Relaxed structures: AgCuZnSiSe4

Biaxial strain was applied to AgCuZnSiSe4 in the (100) plane. Positive strain is tensile. The atoms and the rest of the lattice relaxed, so that the only stress is the imposed one.

AgCuZnSiSe4 (I-4), relaxed in HSE12 (our DFT code):
{"group": "I-4", "cell": {"a": 5.59, "c": 11.711}, "sites": [["Ag", "2a", 0, 0, 0], ["Cu", "2b", 0, 0, 0.5], ["Se", "8g", 0.2195, 0.2525, 0.3656], ["Si", "2c", 0, 0.5, 0.25], ["Zn", "2d", 0, 0.5, 0.75]]}

AgCuZnSiSe4 (I-4), -1% biaxial strain in the (100) plane, relaxed in HSE06 (our DFT code):
{"group": "C2", "cell": {"a": 7.93, "b": 11.581, "c": 5.546, "beta": 134.35}, "sites": [["Ag", "2a", 0, 0.0008, 0], ["Cu", "2a", 0, 0.4995, 0], ["Se", "4c", 0.2191, 0.6335, 0.4706], ["Se", "4c", 0.2477, 0.8664, 0.9674], ["Si", "2b", 0, 0.7502, 0.5], ["Zn", "2b", 0, 0.2497, 0.5]]}

AgCuZnSiSe4 (I-4), -1% biaxial strain in the (100) plane, relaxed in PBEsol (our DFT code):
{"group": "C2", "cell": {"a": 7.889, "b": 11.285, "c": 5.514, "beta": 134.33}, "sites": [["Ag", "2a", 0, 0.0007, 0], ["Cu", "2a", 0, 0.4995, 0], ["Se", "4c", 0.2216, 0.6303, 0.4693], ["Se", "4c", 0.2482, 0.3697, 0.0258], ["Si", "2b", 0, 0.7503, 0.5], ["Zn", "2b", 0, 0.2496, 0.5]]}

AgCuZnSiSe4 (I-4), -1% biaxial strain in the (100) plane, relaxed in r2SCAN (our DFT code):
{"group": "C2", "cell": {"a": 7.914, "b": 11.462, "c": 5.534, "beta": 134.34}, "sites": [["Ag", "2a", 0, 0.0005, 0], ["Cu", "2a", 0, 0.4997, 0], ["Se", "4c", 0.2196, 0.6323, 0.4684], ["Se", "4c", 0.2491, 0.3676, 0.0291], ["Si", "2b", 0, 0.7503, 0.5], ["Zn", "2b", 0, 0.2496, 0.5]]}

AgCuZnSiSe4 (I-4), -1% biaxial strain in the (100) plane, relaxed in HSE12 (our DFT code):
{"group": "C2", "cell": {"a": 7.913, "b": 11.594, "c": 5.534, "beta": 134.35}, "sites": [["Ag", "2a", 0, 0.0008, 0], ["Cu", "2a", 0, 0.4995, 0], ["Se", "4c", 0.2192, 0.634, 0.471], ["Se", "4c", 0.2473, 0.8659, 0.9671], ["Si", "2b", 0, 0.7501, 0.5], ["Zn", "2b", 0, 0.2498, 0.5]]}

AgCuZnSiSe4 (I-4), -0.5% biaxial strain in the (100) plane, relaxed in HSE06 (our DFT code):
{"group": "C2", "cell": {"a": 7.926, "b": 11.64, "c": 5.574, "beta": 134.68}, "sites": [["Ag", "2a", 0, 0.0003, 0], ["Cu", "2a", 0, 0.4998, 0], ["Se", "4c", 0.2193, 0.6337, 0.4711], ["Se", "4c", 0.2478, 0.8662, 0.9674], ["Si", "2b", 0, 0.7501, 0.5], ["Zn", "2b", 0, 0.2499, 0.5]]}

AgCuZnSiSe4 (I-4), -0.5% biaxial strain in the (100) plane, relaxed in PBEsol (our DFT code):
{"group": "C2", "cell": {"a": 7.883, "b": 11.342, "c": 5.542, "beta": 134.66}, "sites": [["Ag", "2a", 0, 0.0003, 0], ["Cu", "2a", 0, 0.4998, 0], ["Se", "4c", 0.2218, 0.6304, 0.4697], ["Se", "4c", 0.2481, 0.3696, 0.0259], ["Si", "2b", 0, 0.7501, 0.5], ["Zn", "2b", 0, 0.2498, 0.5]]}

AgCuZnSiSe4 (I-4), -0.5% biaxial strain in the (100) plane, relaxed in r2SCAN (our DFT code):
{"group": "C2", "cell": {"a": 7.909, "b": 11.52, "c": 5.562, "beta": 134.67}, "sites": [["Ag", "2a", 0, 0.0002, 0], ["Cu", "2a", 0, 0.4999, 0], ["Se", "4c", 0.2198, 0.6325, 0.4687], ["Se", "4c", 0.2491, 0.3675, 0.0292], ["Si", "2b", 0, 0.7501, 0.5], ["Zn", "2b", 0, 0.2498, 0.5]]}

AgCuZnSiSe4 (I-4), -0.5% biaxial strain in the (100) plane, relaxed in HSE12 (our DFT code):
{"group": "C2", "cell": {"a": 7.909, "b": 11.653, "c": 5.562, "beta": 134.67}, "sites": [["Ag", "2a", 0, 0.0004, 0], ["Cu", "2a", 0, 0.4998, 0], ["Se", "4c", 0.2194, 0.6342, 0.4716], ["Se", "4c", 0.2474, 0.8658, 0.9671], ["Si", "2b", 0, 0.7501, 0.5], ["Zn", "2b", 0, 0.2499, 0.5]]}

AgCuZnSiSe4 (I-4), +0.5% biaxial strain in the (100) plane, relaxed in HSE06 (our DFT code):
{"group": "C2", "cell": {"a": 7.916, "b": 11.757, "c": 5.567, "beta": 134.67}, "sites": [["Ag", "2a", 0, 0.9997, 0], ["Cu", "2a", 0, 0.5002, 0], ["Se", "4c", 0.2194, 0.3659, 0.4713], ["Se", "4c", 0.2476, 0.1341, 0.9672], ["Si", "2b", 0, 0.2499, 0.5], ["Zn", "2b", 0, 0.7501, 0.5]]}

AgCuZnSiSe4 (I-4), +0.5% biaxial strain in the (100) plane, relaxed in PBEsol (our DFT code):
{"group": "C2", "cell": {"a": 7.87, "b": 11.456, "c": 5.533, "beta": 134.66}, "sites": [["Ag", "2a", 0, 0.9997, 0], ["Cu", "2a", 0, 0.5002, 0], ["Se", "4c", 0.2218, 0.3694, 0.4698], ["Se", "4c", 0.2482, 0.6306, 0.026], ["Si", "2b", 0, 0.2499, 0.5], ["Zn", "2b", 0, 0.7502, 0.5]]}

AgCuZnSiSe4 (I-4), +0.5% biaxial strain in the (100) plane, relaxed in r2SCAN (our DFT code):
{"group": "C2", "cell": {"a": 7.898, "b": 11.636, "c": 5.552, "beta": 134.66}, "sites": [["Ag", "2a", 0, 0.9997, 0], ["Cu", "2a", 0, 0.5002, 0], ["Se", "4c", 0.2197, 0.3673, 0.4688], ["Se", "4c", 0.2492, 0.6328, 0.0293], ["Si", "2b", 0, 0.2499, 0.5], ["Zn", "2b", 0, 0.7502, 0.5]]}

AgCuZnSiSe4 (I-4), +0.5% biaxial strain in the (100) plane, relaxed in HSE12 (our DFT code):
{"group": "C2", "cell": {"a": 7.9, "b": 11.77, "c": 5.555, "beta": 134.67}, "sites": [["Ag", "2a", 0, 0.9997, 0], ["Cu", "2a", 0, 0.5002, 0], ["Se", "4c", 0.2195, 0.3655, 0.4718], ["Se", "4c", 0.2472, 0.1346, 0.9669], ["Si", "2b", 0, 0.2499, 0.5], ["Zn", "2b", 0, 0.7501, 0.5]]}

AgCuZnSiSe4 (I-4), +1% biaxial strain in the (100) plane, relaxed in HSE06 (our DFT code):
{"group": "C2", "cell": {"a": 7.911, "b": 11.815, "c": 5.532, "beta": 134.34}, "sites": [["Ag", "2a", 0, 0.9994, 0], ["Cu", "2a", 0, 0.5003, 0], ["Se", "4c", 0.2193, 0.3658, 0.4712], ["Se", "4c", 0.2474, 0.1343, 0.9671], ["Si", "2b", 0, 0.2499, 0.5], ["Zn", "2b", 0, 0.7502, 0.5]]}

AgCuZnSiSe4 (I-4), +1% biaxial strain in the (100) plane, relaxed in PBEsol (our DFT code):
{"group": "C2", "cell": {"a": 7.863, "b": 11.513, "c": 5.496, "beta": 134.32}, "sites": [["Ag", "2a", 0, 0.9995, 0], ["Cu", "2a", 0, 0.5004, 0], ["Se", "4c", 0.2217, 0.3693, 0.4696], ["Se", "4c", 0.2483, 0.6307, 0.0261], ["Si", "2b", 0, 0.2497, 0.5], ["Zn", "2b", 0, 0.7504, 0.5]]}

AgCuZnSiSe4 (I-4), +1% biaxial strain in the (100) plane, relaxed in r2SCAN (our DFT code):
{"group": "C2", "cell": {"a": 7.891, "b": 11.694, "c": 5.516, "beta": 134.32}, "sites": [["Ag", "2a", 0, 0.9995, 0], ["Cu", "2a", 0, 0.5003, 0], ["Se", "4c", 0.2197, 0.3671, 0.4687], ["Se", "4c", 0.2494, 0.6329, 0.0293], ["Si", "2b", 0, 0.2498, 0.5], ["Zn", "2b", 0, 0.7503, 0.5]]}

AgCuZnSiSe4 (I-4), +1% biaxial strain in the (100) plane, relaxed in HSE12 (our DFT code):
{"group": "C2", "cell": {"a": 7.894, "b": 11.828, "c": 5.521, "beta": 134.34}, "sites": [["Ag", "2a", 0, 0.9994, 0], ["Cu", "2a", 0, 0.5003, 0], ["Se", "4c", 0.2194, 0.3653, 0.4717], ["Se", "4c", 0.247, 0.1348, 0.9667], ["Si", "2b", 0, 0.2499, 0.5], ["Zn", "2b", 0, 0.7502, 0.5]]}

AgCuZnSiSe4 (I-4), +1% biaxial strain in the (100) plane, relaxed in LDA (CP2K):
{"group": "C2", "cell": {"a": 7.806, "b": 11.444, "c": 5.456, "beta": 134.32}, "sites": [["Ag", "2a", 0, 0.9994, 0], ["Cu", "2a", 0, 0.5004, 0], ["Se", "4c", 0.2226, 0.3694, 0.4701], ["Se", "4c", 0.2479, 0.6306, 0.0246], ["Si", "2b", 0, 0.2497, 0.5], ["Zn", "2b", 0, 0.7504, 0.5]]}

AgCuZnSiSe4 (I-4), +1% biaxial strain in the (100) plane, other dimensions held, relaxed in HSE06 (our DFT code):
{"group": "C2", "cell": {"a": 7.962, "b": 11.815, "c": 5.602, "beta": 134.71}, "sites": [["Ag", "2a", 0, 0.0002, 0], ["Cu", "2a", 0, 0.4998, 0], ["Se", "4c", 0.219, 0.6344, 0.9664], ["Se", "4c", 0.2471, 0.8656, 0.5279], ["Si", "2b", 0, 0.7501, 0.5], ["Zn", "2b", 0, 0.2499, 0.5]]}

AgCuZnSiSe4 (I-4), +1% biaxial strain in the (100) plane, other dimensions held, relaxed in PBEsol (our DFT code):
{"group": "C2", "cell": {"a": 7.916, "b": 11.513, "c": 5.57, "beta": 134.71}, "sites": [["Ag", "2a", 0, 0.0002, 0], ["Cu", "2a", 0, 0.4998, 0], ["Se", "4c", 0.2214, 0.6307, 0.973], ["Se", "4c", 0.2486, 0.3693, 0.4703], ["Si", "2b", 0, 0.7501, 0.5], ["Zn", "2b", 0, 0.2498, 0.5]]}

AgCuZnSiSe4 (I-4), +1% biaxial strain in the (100) plane, other dimensions held, relaxed in r2SCAN (our DFT code):
{"group": "C2", "cell": {"a": 7.944, "b": 11.694, "c": 5.59, "beta": 134.71}, "sites": [["Ag", "2a", 0, 0.0003, 0], ["Cu", "2a", 0, 0.4998, 0], ["Se", "4c", 0.2192, 0.6329, 0.9698], ["Se", "4c", 0.2498, 0.3671, 0.4694], ["Si", "2b", 0, 0.7501, 0.5], ["Zn", "2b", 0, 0.2498, 0.5]]}

AgCuZnSiSe4 (I-4), +1% biaxial strain in the (100) plane, other dimensions held, relaxed in HSE12 (our DFT code):
{"group": "C2", "cell": {"a": 7.945, "b": 11.828, "c": 5.59, "beta": 134.71}, "sites": [["Ag", "2a", 0, 0.0002, 0], ["Cu", "2a", 0, 0.4999, 0], ["Se", "4c", 0.2191, 0.6348, 0.9661], ["Se", "4c", 0.2467, 0.8651, 0.5274], ["Si", "2b", 0, 0.75, 0.5], ["Zn", "2b", 0, 0.2499, 0.5]]}
